Computed properties of Al8GaSi (P1)

Al8GaSi was derived from In4Ga (P-1) by replacing 50% of the Ga by Si in an ordered pattern, then replacing In by Al.

Method
Structure relaxed by PBEsol in our DFT code. Relaxed separately: GAM (VASP).

Computing times, on virtual CPUs of a shared AMD EPYC server
Method | k-points | One run
PBEsol (our DFT code) | 6×6×4 | 35 s on 1 CPU
GAM (VASP) | 6×6×4 | not given
HSE06 (our DFT code) | 6×6×4 | 1.9 min on 2 CPUs
One run is the wall time to compute the 10-atom cell from scratch, at fixed geometry with those k-points, plus any analysis of its bands, orbitals and charges, which differs between methods.

The cell's proportions changed by 33% as it relaxed. GAM is a nonseparable gradient functional of the Minnesota family, made for molecules, including those with transition metals. The density of states is a broadened average over interpolated bands, and can be 20% or more from the value at the Fermi level itself.

Properties
Property | PBEsol | GAM
Formation energy (eV/atom) | 0.029 | −0.027
Volume per atom (Å³) | 15.98 | 14.90
Density of states at E_F (states/eV per atom) | 0.41 | 0.37

It has no band gap in PBEsol, and the states at the Fermi level are mainly Al p and Al s. It has none in HSE06 either. r2SCAN in our DFT code has no result, as its relaxation didn't settle in 14 steps.

Stability
The machine-learned potential PET-OMAD-S relaxes the crystal into a higher symmetry, or very nearly so. In PBEsol it is unstable against its elements.

Structure
The crystal is triclinic (P1). Its primitive cell in extended XYZ format, in Å:
10
Lattice="4.8979 -0.0942 0.1273 1.7217 4.5902 -0.197 2.2661 0.4666 7.0904" pbc="T T T"
Si 2.475 3.521 1.283
Ga 6.41 1.443 5.739
Al 1.583 1.33 2.763
Al 7.306 3.63 4.199
Al 1.649 1.12 0.013
Al 4.971 3.376 -0.03
Al 4.819 3.779 5.59
Al 4.066 1.186 1.46
Al 3.996 1.383 4.255
Al 4.888 3.58 2.742